Relaxed structures: MgCd3S2Se2

Biaxial strain was applied to MgCd3S2Se2 in the (0001) plane. Positive strain is tensile. The atoms and the rest of the lattice relaxed, so that the only stress is the imposed one.

MgCd3S2Se2 (R3m), relaxed in r2SCAN+SOC (our DFT code):
{"group": "R3m", "cell": {"a": 3.9, "c": 38.248}, "sites": [["Cd", "3a", 0, 0, 0.003], ["Cd", "3a", 0, 0, 0.2484], ["Cd", "3a", 0, 0, 0.7512], ["Mg", "3a", 0, 0, 0.4966], ["S", "3a", 0, 0, 0.1262], ["S", "3a", 0, 0, 0.3775], ["Se", "3a", 0, 0, 0.626], ["Se", "3a", 0, 0, 0.8711]]}

MgCd3S2Se2 (R3m), relaxed in LDA (CP2K):
{"group": "R3m", "cell": {"a": 3.858, "c": 37.71}, "sites": [["Cd", "3a", 0, 0, 0.0029], ["Cd", "3a", 0, 0, 0.2487], ["Cd", "3a", 0, 0, 0.751], ["Mg", "3a", 0, 0, 0.4965], ["S", "3a", 0, 0, 0.1257], ["S", "3a", 0, 0, 0.3774], ["Se", "3a", 0, 0, 0.6261], ["Se", "3a", 0, 0, 0.8717]]}

MgCd3S2Se2 (R3m), -2% biaxial strain in the (0001) plane, relaxed in HSE06 (our DFT code):
{"group": "R3m", "cell": {"a": 3.821, "c": 38.855}, "sites": [["Cd", "3a", 0, 0, 0.003], ["Cd", "3a", 0, 0, 0.2482], ["Cd", "3a", 0, 0, 0.7514], ["Mg", "3a", 0, 0, 0.4966], ["S", "3a", 0, 0, 0.1264], ["S", "3a", 0, 0, 0.3776], ["Se", "3a", 0, 0, 0.6259], ["Se", "3a", 0, 0, 0.8709]]}

MgCd3S2Se2 (R3m), -2% biaxial strain in the (0001) plane, relaxed in PBEsol (our DFT code):
{"group": "R3m", "cell": {"a": 3.791, "c": 38.528}, "sites": [["Cd", "3a", 0, 0, 0.2488], ["Cd", "3a", 0, 0, 0.7515], ["Cd", "3a", 0, 0, 0.9969], ["Mg", "3a", 0, 0, 0.5035], ["S", "3a", 0, 0, 0.6225], ["S", "3a", 0, 0, 0.8741], ["Se", "3a", 0, 0, 0.1288], ["Se", "3a", 0, 0, 0.374]]}

MgCd3S2Se2 (R3m), -2% biaxial strain in the (0001) plane, relaxed in r2SCAN (our DFT code):
{"group": "R3m", "cell": {"a": 3.823, "c": 38.859}, "sites": [["Cd", "3a", 0, 0, 0.2486], ["Cd", "3a", 0, 0, 0.7517], ["Cd", "3a", 0, 0, 0.997], ["Mg", "3a", 0, 0, 0.5033], ["S", "3a", 0, 0, 0.6224], ["S", "3a", 0, 0, 0.8737], ["Se", "3a", 0, 0, 0.1291], ["Se", "3a", 0, 0, 0.3741]]}

MgCd3S2Se2 (R3m), -2% biaxial strain in the (0001) plane, relaxed in r2SCAN+SOC (our DFT code):
{"group": "R3m", "cell": {"a": 3.822, "c": 38.857}, "sites": [["Cd", "3a", 0, 0, 0.2487], ["Cd", "3a", 0, 0, 0.7517], ["Cd", "3a", 0, 0, 0.997], ["Mg", "3a", 0, 0, 0.5034], ["S", "3a", 0, 0, 0.6224], ["S", "3a", 0, 0, 0.8737], ["Se", "3a", 0, 0, 0.1291], ["Se", "3a", 0, 0, 0.3741]]}

MgCd3S2Se2 (R3m), -2% biaxial strain in the (0001) plane, relaxed in LDA (CP2K):
{"group": "R3m", "cell": {"a": 3.781, "c": 38.397}, "sites": [["Cd", "3a", 0, 0, 0.0031], ["Cd", "3a", 0, 0, 0.2485], ["Cd", "3a", 0, 0, 0.7512], ["Mg", "3a", 0, 0, 0.4964], ["S", "3a", 0, 0, 0.1259], ["S", "3a", 0, 0, 0.3774], ["Se", "3a", 0, 0, 0.626], ["Se", "3a", 0, 0, 0.8715]]}

MgCd3S2Se2 (R3m), -1% biaxial strain in the (0001) plane, relaxed in HSE06 (our DFT code):
{"group": "R3m", "cell": {"a": 3.86, "c": 38.547}, "sites": [["Cd", "3a", 0, 0, 0.2486], ["Cd", "3a", 0, 0, 0.7517], ["Cd", "3a", 0, 0, 0.997], ["Mg", "3a", 0, 0, 0.5034], ["S", "3a", 0, 0, 0.6224], ["S", "3a", 0, 0, 0.8737], ["Se", "3a", 0, 0, 0.129], ["Se", "3a", 0, 0, 0.3741]]}

MgCd3S2Se2 (R3m), -1% biaxial strain in the (0001) plane, relaxed in PBEsol (our DFT code):
{"group": "R3m", "cell": {"a": 3.83, "c": 38.197}, "sites": [["Cd", "3a", 0, 0, 0.2488], ["Cd", "3a", 0, 0, 0.7515], ["Cd", "3a", 0, 0, 0.9969], ["Mg", "3a", 0, 0, 0.5035], ["S", "3a", 0, 0, 0.6225], ["S", "3a", 0, 0, 0.8741], ["Se", "3a", 0, 0, 0.1287], ["Se", "3a", 0, 0, 0.3739]]}

MgCd3S2Se2 (R3m), -1% biaxial strain in the (0001) plane, relaxed in r2SCAN (our DFT code):
{"group": "R3m", "cell": {"a": 3.862, "c": 38.554}, "sites": [["Cd", "3a", 0, 0, 0.2487], ["Cd", "3a", 0, 0, 0.7516], ["Cd", "3a", 0, 0, 0.997], ["Mg", "3a", 0, 0, 0.5034], ["S", "3a", 0, 0, 0.6225], ["S", "3a", 0, 0, 0.8738], ["Se", "3a", 0, 0, 0.129], ["Se", "3a", 0, 0, 0.3741]]}

MgCd3S2Se2 (R3m), -1% biaxial strain in the (0001) plane, relaxed in r2SCAN+SOC (our DFT code):
{"group": "R3m", "cell": {"a": 3.861, "c": 38.551}, "sites": [["Cd", "3a", 0, 0, 0.003], ["Cd", "3a", 0, 0, 0.2484], ["Cd", "3a", 0, 0, 0.7513], ["Mg", "3a", 0, 0, 0.4966], ["S", "3a", 0, 0, 0.1262], ["S", "3a", 0, 0, 0.3776], ["Se", "3a", 0, 0, 0.626], ["Se", "3a", 0, 0, 0.871]]}

MgCd3S2Se2 (R3m), -1% biaxial strain in the (0001) plane, relaxed in LDA (CP2K):
{"group": "R3m", "cell": {"a": 3.819, "c": 38.049}, "sites": [["Cd", "3a", 0, 0, 0.003], ["Cd", "3a", 0, 0, 0.2486], ["Cd", "3a", 0, 0, 0.7511], ["Mg", "3a", 0, 0, 0.4965], ["S", "3a", 0, 0, 0.1258], ["S", "3a", 0, 0, 0.3774], ["Se", "3a", 0, 0, 0.626], ["Se", "3a", 0, 0, 0.8716]]}

MgCd3S2Se2 (R3m), +1% biaxial strain in the (0001) plane, relaxed in r2SCAN+SOC (our DFT code):
{"group": "R3m", "cell": {"a": 3.939, "c": 37.949}, "sites": [["Cd", "3a", 0, 0, 0.0029], ["Cd", "3a", 0, 0, 0.2485], ["Cd", "3a", 0, 0, 0.7511], ["Mg", "3a", 0, 0, 0.4966], ["S", "3a", 0, 0, 0.1261], ["S", "3a", 0, 0, 0.3775], ["Se", "3a", 0, 0, 0.6261], ["Se", "3a", 0, 0, 0.8712]]}

MgCd3S2Se2 (R3m), +1% biaxial strain in the (0001) plane, relaxed in LDA (CP2K):
{"group": "R3m", "cell": {"a": 3.896, "c": 37.385}, "sites": [["Cd", "3a", 0, 0, 0.2491], ["Cd", "3a", 0, 0, 0.7513], ["Cd", "3a", 0, 0, 0.9971], ["Mg", "3a", 0, 0, 0.5035], ["S", "3a", 0, 0, 0.6226], ["S", "3a", 0, 0, 0.8744], ["Se", "3a", 0, 0, 0.1283], ["Se", "3a", 0, 0, 0.3738]]}

MgCd3S2Se2 (R3m), +2% biaxial strain in the (0001) plane, relaxed in r2SCAN+SOC (our DFT code):
{"group": "R3m", "cell": {"a": 3.978, "c": 37.652}, "sites": [["Cd", "3a", 0, 0, 0.249], ["Cd", "3a", 0, 0, 0.7515], ["Cd", "3a", 0, 0, 0.9971], ["Mg", "3a", 0, 0, 0.5034], ["S", "3a", 0, 0, 0.6224], ["S", "3a", 0, 0, 0.8739], ["Se", "3a", 0, 0, 0.1287], ["Se", "3a", 0, 0, 0.3739]]}

MgCd3S2Se2 (R3m), +2% biaxial strain in the (0001) plane, relaxed in LDA (CP2K):
{"group": "R3m", "cell": {"a": 3.935, "c": 37.07}, "sites": [["Cd", "3a", 0, 0, 0.2491], ["Cd", "3a", 0, 0, 0.7512], ["Cd", "3a", 0, 0, 0.9972], ["Mg", "3a", 0, 0, 0.5035], ["S", "3a", 0, 0, 0.6226], ["S", "3a", 0, 0, 0.8745], ["Se", "3a", 0, 0, 0.1282], ["Se", "3a", 0, 0, 0.3738]]}

MgCd3S2Se2 (R3m), +2% biaxial strain in the (0001) plane, other dimensions held, relaxed in HSE06 (our DFT code):
{"group": "R3m", "cell": {"a": 3.977, "c": 38.243}, "sites": [["Cd", "3a", 0, 0, 0.0028], ["Cd", "3a", 0, 0, 0.2483], ["Cd", "3a", 0, 0, 0.7511], ["Mg", "3a", 0, 0, 0.4965], ["S", "3a", 0, 0, 0.1262], ["S", "3a", 0, 0, 0.3777], ["Se", "3a", 0, 0, 0.6261], ["Se", "3a", 0, 0, 0.8713]]}

MgCd3S2Se2 (R3m), +2% biaxial strain in the (0001) plane, other dimensions held, relaxed in PBEsol (our DFT code):
{"group": "R3m", "cell": {"a": 3.946, "c": 37.87}, "sites": [["Cd", "3a", 0, 0, 0.003], ["Cd", "3a", 0, 0, 0.2486], ["Cd", "3a", 0, 0, 0.7509], ["Mg", "3a", 0, 0, 0.4964], ["S", "3a", 0, 0, 0.1257], ["S", "3a", 0, 0, 0.3776], ["Se", "3a", 0, 0, 0.6262], ["Se", "3a", 0, 0, 0.8716]]}

MgCd3S2Se2 (R3m), +2% biaxial strain in the (0001) plane, other dimensions held, relaxed in r2SCAN (our DFT code):
{"group": "R3m", "cell": {"a": 3.979, "c": 38.257}, "sites": [["Cd", "3a", 0, 0, 0.249], ["Cd", "3a", 0, 0, 0.7515], ["Cd", "3a", 0, 0, 0.9972], ["Mg", "3a", 0, 0, 0.5034], ["S", "3a", 0, 0, 0.6224], ["S", "3a", 0, 0, 0.8739], ["Se", "3a", 0, 0, 0.1286], ["Se", "3a", 0, 0, 0.3739]]}

MgCd3S2Se2 (R3m), +2% biaxial strain in the (0001) plane, other dimensions held, relaxed in r2SCAN+SOC (our DFT code):
{"group": "R3m", "cell": {"a": 3.978, "c": 38.248}, "sites": [["Cd", "3a", 0, 0, 0.249], ["Cd", "3a", 0, 0, 0.7515], ["Cd", "3a", 0, 0, 0.9971], ["Mg", "3a", 0, 0, 0.5034], ["S", "3a", 0, 0, 0.6224], ["S", "3a", 0, 0, 0.8739], ["Se", "3a", 0, 0, 0.1286], ["Se", "3a", 0, 0, 0.3739]]}

MgCd3S2Se2 (R3m), +2% biaxial strain in the (0001) plane, other dimensions held, relaxed in LDA (CP2K):
{"group": "R3m", "cell": {"a": 3.935, "c": 37.713}, "sites": [["Cd", "3a", 0, 0, 0.2492], ["Cd", "3a", 0, 0, 0.7513], ["Cd", "3a", 0, 0, 0.9972], ["Mg", "3a", 0, 0, 0.5035], ["S", "3a", 0, 0, 0.6226], ["S", "3a", 0, 0, 0.8745], ["Se", "3a", 0, 0, 0.128], ["Se", "3a", 0, 0, 0.3737]]}
